Relaxed structures: NbRu2Ni

In NbRu2Ni, one Nb atom in 8 was replaced by V or Zr. All runs used one cell of 32 atoms, in which the atoms and the lattice relaxed.

NbRu2Ni (P4/mmm), relaxed in r2SCAN+SOC:
{"group": "P4/mmm", "cell": {"a": 3.834, "c": 3.726}, "sites": [["Nb", "1a", 0, 0, 0], ["Ni", "1c", 0.5, 0.5, 0], ["Ru", "2e", 0, 0.5, 0.5]]}

V substituting for Nb in NbRu2Ni (P4/mmm), 1 in 8, relaxed in r2SCAN:
{"group": "I4/mmm", "cell": {"a": 7.656, "c": 14.806}, "sites": [["Nb", "2b", 0, 0, 0.5], ["Nb", "4c", 0, 0.5, 0], ["Nb", "4d", 0, 0.5, 0.25], ["Nb", "4e", 0, 0, 0.2512], ["Ni", "8f", 0.25, 0.25, 0.25], ["Ni", "8h", 0.2475, 0.2475, 0], ["Ru", "16n", 0, 0.244, 0.1225], ["Ru", "16n", 0, 0.2501, 0.3752], ["V", "2a", 0, 0, 0]]}

V substituting for Nb in NbRu2Ni (P4/mmm), 1 in 8, relaxed in PBEsol:
{"group": "I4/mmm", "cell": {"a": 7.603, "c": 14.797}, "sites": [["Nb", "2b", 0, 0, 0.5], ["Nb", "4c", 0, 0.5, 0], ["Nb", "4d", 0, 0.5, 0.25], ["Nb", "4e", 0, 0, 0.251], ["Ni", "8f", 0.25, 0.25, 0.25], ["Ni", "8h", 0.2473, 0.2473, 0], ["Ru", "16n", 0, 0.2444, 0.1227], ["Ru", "16n", 0, 0.2501, 0.3752], ["V", "2a", 0, 0, 0]]}

V substituting for Nb in NbRu2Ni (P4/mmm), 1 in 8, relaxed in r2SCAN+SOC:
{"group": "I4/mmm", "cell": {"a": 7.653, "c": 14.822}, "sites": [["Nb", "2b", 0, 0, 0.5], ["Nb", "4c", 0, 0.5, 0], ["Nb", "4d", 0, 0.5, 0.25], ["Nb", "4e", 0, 0, 0.2512], ["Ni", "8f", 0.25, 0.25, 0.25], ["Ni", "8h", 0.2475, 0.2475, 0], ["Ru", "16n", 0, 0.2441, 0.1225], ["Ru", "16n", 0, 0.2502, 0.3752], ["V", "2a", 0, 0, 0]]}

Zr substituting for Nb in NbRu2Ni (P4/mmm), 1 in 8, relaxed in r2SCAN:
{"group": "I4/mmm", "cell": {"a": 7.68, "c": 14.961}, "sites": [["Nb", "2b", 0, 0, 0.5], ["Nb", "4c", 0, 0.5, 0], ["Nb", "4d", 0, 0.5, 0.25], ["Nb", "4e", 0, 0, 0.2487], ["Ni", "8f", 0.25, 0.25, 0.25], ["Ni", "8h", 0.247, 0.247, 0.5], ["Ru", "16n", 0, 0.2497, 0.3749], ["Ru", "16n", 0, 0.2546, 0.1268], ["Zr", "2a", 0, 0, 0]]}

Zr substituting for Nb in NbRu2Ni (P4/mmm), 1 in 8, relaxed in PBEsol:
{"group": "I4/mmm", "cell": {"a": 7.627, "c": 14.941}, "sites": [["Nb", "2b", 0, 0, 0.5], ["Nb", "4c", 0, 0.5, 0], ["Nb", "4d", 0, 0.5, 0.25], ["Nb", "4e", 0, 0, 0.2489], ["Ni", "8f", 0.25, 0.25, 0.25], ["Ni", "8h", 0.2469, 0.2469, 0.5], ["Ru", "16n", 0, 0.2498, 0.3749], ["Ru", "16n", 0, 0.2542, 0.1267], ["Zr", "2a", 0, 0, 0]]}

Zr substituting for Nb in NbRu2Ni (P4/mmm), 1 in 8, relaxed in r2SCAN+SOC:
{"group": "I4/mmm", "cell": {"a": 7.675, "c": 14.982}, "sites": [["Nb", "2b", 0, 0, 0.5], ["Nb", "4c", 0, 0.5, 0], ["Nb", "4d", 0, 0.5, 0.25], ["Nb", "4e", 0, 0, 0.2488], ["Ni", "8f", 0.25, 0.25, 0.25], ["Ni", "8h", 0.247, 0.247, 0.5], ["Ru", "16n", 0, 0.2497, 0.3749], ["Ru", "16n", 0, 0.2544, 0.1268], ["Zr", "2a", 0, 0, 0]]}
